Relaxed structures: ZrB2

In ZrB2, every B atom was replaced by C or Al. Each began in the structure of ZrB2, and the atoms and the lattice relaxed within its symmetry.

ZrC2 (P6/mmm), unstable to distortion according to a learned potential, relaxed in r2SCAN (VASP):
{"group": "P6/mmm", "cell": {"a": 3.224, "c": 3.281}, "sites": [["C", "2d", "1/3", "2/3", 0.5], ["Zr", "1a", 0, 0, 0]]}

ZrC2 (P6/mmm), unstable to distortion according to a learned potential, relaxed in PBEsol (VASP):
{"group": "P6/mmm", "cell": {"a": 3.14, "c": 3.306}, "sites": [["C", "2d", "1/3", "2/3", 0.5], ["Zr", "1a", 0, 0, 0]]}

ZrC2 (P6/mmm), unstable to distortion according to a learned potential, relaxed in PBE (CP2K):
{"group": "P6/mmm", "cell": {"a": 3.22, "c": 3.297}, "sites": [["C", "2d", "1/3", "2/3", 0.5], ["Zr", "1a", 0, 0, 0]]}

ZrAl2 (P6/mmm), unstable to distortion according to a learned potential, relaxed in r2SCAN (VASP):
{"group": "P6/mmm", "cell": {"a": 4.402, "c": 3.206}, "sites": [["Al", "2d", "1/3", "2/3", 0.5], ["Zr", "1a", 0, 0, 0]]}

ZrC2 (P6/mmm), held on the lattice of ZrB2, relaxed in r2SCAN (VASP):
{"group": "P6/mmm", "cell": {"a": 3.168, "c": 3.551}, "sites": [["C", "2d", "1/3", "2/3", 0.5], ["Zr", "1a", 0, 0, 0]]}

ZrC2 (P6/mmm), held on the lattice of ZrB2, relaxed in PBEsol (VASP):
{"group": "P6/mmm", "cell": {"a": 3.157, "c": 3.508}, "sites": [["C", "2d", "1/3", "2/3", 0.5], ["Zr", "1a", 0, 0, 0]]}

ZrC2 (P6/mmm), held on the lattice of ZrB2, relaxed in PBE (CP2K):
{"group": "P6/mmm", "cell": {"a": 3.176, "c": 3.553}, "sites": [["C", "2d", "1/3", "2/3", 0.5], ["Zr", "1a", 0, 0, 0]]}
